Relaxed structures: HgSnSe

Hydrostatic pressure was applied to HgSnSe. The atoms and the lattice relaxed at each pressure.

HgSnSe (Cmme), relaxed in OFR2 (VASP):
{"group": "Cmme", "cell": {"a": 5.902, "b": 5.989, "c": 8.933}, "sites": [["Hg", "4c", 0, 0, 0], ["Se", "4g", 0, 0.25, 0.6456], ["Sn", "4g", 0, 0.25, 0.3366]]}

HgSnSe (Cmme), relaxed in r2SCAN+SOC (our DFT code):
{"group": "Cmme", "cell": {"a": 5.946, "b": 6.023, "c": 9.126}, "sites": [["Hg", "4c", 0, 0, 0], ["Se", "4g", 0, 0.25, 0.6409], ["Sn", "4g", 0, 0.25, 0.339]]}

HgSnSe (Cmme), relaxed in HSE06 (our DFT code):
{"group": "Cmme", "cell": {"a": 5.983, "b": 6.055, "c": 9.254}, "sites": [["Hg", "4c", 0, 0, 0], ["Se", "4g", 0, 0.25, 0.6384], ["Sn", "4g", 0, 0.25, 0.3433]]}

HgSnSe (Cmme), relaxed in LDA (SIESTA):
{"group": "Cmme", "cell": {"a": 5.796, "b": 5.941, "c": 8.457}, "sites": [["Hg", "4c", 0, 0, 0], ["Se", "4g", 0, 0.25, 0.6585], ["Sn", "4g", 0, 0.25, 0.3203]]}

HgSnSe (Cmme), at 1.5 GPa, relaxed in r2SCAN (our DFT code):
{"group": "Cmme", "cell": {"a": 5.898, "b": 5.993, "c": 8.93}, "sites": [["Hg", "4c", 0, 0, 0], ["Se", "4g", 0, 0.25, 0.6445], ["Sn", "4g", 0, 0.25, 0.3358]]}

HgSnSe (Cmme), at 1.5 GPa, relaxed in PBEsol (our DFT code):
{"group": "Cmme", "cell": {"a": 5.808, "b": 5.935, "c": 8.614}, "sites": [["Hg", "4c", 0, 0, 0], ["Se", "4g", 0, 0.25, 0.6531], ["Sn", "4g", 0, 0.25, 0.3299]]}

HgSnSe (Cmme), at 1.5 GPa, relaxed in HSE06 (our DFT code):
{"group": "Cmme", "cell": {"a": 5.891, "b": 6.002, "c": 8.965}, "sites": [["Hg", "4c", 0, 0, 0], ["Se", "4g", 0, 0.25, 0.6429], ["Sn", "4g", 0, 0.25, 0.3371]]}

HgSnSe (Cmme), at 3 GPa, relaxed in r2SCAN (our DFT code):
{"group": "Cmme", "cell": {"a": 5.837, "b": 5.949, "c": 8.766}, "sites": [["Hg", "4c", 0, 0, 0], ["Se", "4g", 0, 0.25, 0.6469], ["Sn", "4g", 0, 0.25, 0.3322]]}

HgSnSe (Cmme), at 3 GPa, relaxed in PBEsol (our DFT code):
{"group": "Cmme", "cell": {"a": 5.757, "b": 5.897, "c": 8.509}, "sites": [["Hg", "4c", 0, 0, 0], ["Se", "4g", 0, 0.25, 0.6541], ["Sn", "4g", 0, 0.25, 0.3278]]}

HgSnSe (Cmme), at 3 GPa, relaxed in HSE06 (our DFT code):
{"group": "Cmme", "cell": {"a": 5.82, "b": 5.959, "c": 8.786}, "sites": [["Hg", "4c", 0, 0, 0], ["Se", "4g", 0, 0.25, 0.6457], ["Sn", "4g", 0, 0.25, 0.3332]]}

HgSnSe (Cmme), at 4.5 GPa, relaxed in r2SCAN (our DFT code):
{"group": "Cmme", "cell": {"a": 5.78, "b": 5.912, "c": 8.638}, "sites": [["Hg", "4c", 0, 0, 0], ["Se", "4g", 0, 0.25, 0.6482], ["Sn", "4g", 0, 0.25, 0.3291]]}

HgSnSe (Cmme), at 4.5 GPa, relaxed in PBEsol (our DFT code):
{"group": "Cmme", "cell": {"a": 5.715, "b": 5.86, "c": 8.428}, "sites": [["Hg", "4c", 0, 0, 0], ["Se", "4g", 0, 0.25, 0.6549], ["Sn", "4g", 0, 0.25, 0.3264]]}

HgSnSe (Cmme), at 4.5 GPa, relaxed in HSE06 (our DFT code):
{"group": "Cmme", "cell": {"a": 5.764, "b": 5.924, "c": 8.648}, "sites": [["Hg", "4c", 0, 0, 0], ["Se", "4g", 0, 0.25, 0.6478], ["Sn", "4g", 0, 0.25, 0.3305]]}

HgSnSe (Cmme), at 6 GPa, relaxed in r2SCAN (our DFT code):
{"group": "Cmme", "cell": {"a": 5.735, "b": 5.878, "c": 8.542}, "sites": [["Hg", "4c", 0, 0, 0], ["Se", "4g", 0, 0.25, 0.6493], ["Sn", "4g", 0, 0.25, 0.3271]]}

HgSnSe (Cmme), at 6 GPa, relaxed in PBEsol (our DFT code):
{"group": "Cmme", "cell": {"a": 5.679, "b": 5.826, "c": 8.359}, "sites": [["Hg", "4c", 0, 0, 0], ["Se", "4g", 0, 0.25, 0.6558], ["Sn", "4g", 0, 0.25, 0.3254]]}

HgSnSe (Cmme), at 6 GPa, relaxed in OFR2 (VASP):
{"group": "Cmme", "cell": {"a": 5.69, "b": 5.836, "c": 8.428}, "sites": [["Hg", "4c", 0, 0, 0], ["Se", "4g", 0, 0.25, 0.652], ["Sn", "4g", 0, 0.25, 0.3257]]}

HgSnSe (Cmme), at 6 GPa, relaxed in r2SCAN+SOC (our DFT code):
{"group": "Cmme", "cell": {"a": 5.715, "b": 5.866, "c": 8.519}, "sites": [["Hg", "4c", 0, 0, 0], ["Se", "4g", 0, 0.25, 0.6491], ["Sn", "4g", 0, 0.25, 0.3257]]}

HgSnSe (Cmme), at 6 GPa, relaxed in HSE06 (our DFT code):
{"group": "Cmme", "cell": {"a": 5.724, "b": 5.886, "c": 8.552}, "sites": [["Hg", "4c", 0, 0, 0], ["Se", "4g", 0, 0.25, 0.6492], ["Sn", "4g", 0, 0.25, 0.3288]]}

HgSnSe (Cmme), at 6 GPa, relaxed in LDA (SIESTA):
{"group": "Cmme", "cell": {"a": 5.652, "b": 5.811, "c": 8.216}, "sites": [["Hg", "4c", 0, 0, 0], ["Se", "4g", 0, 0.25, 0.6596], ["Sn", "4g", 0, 0.25, 0.3177]]}
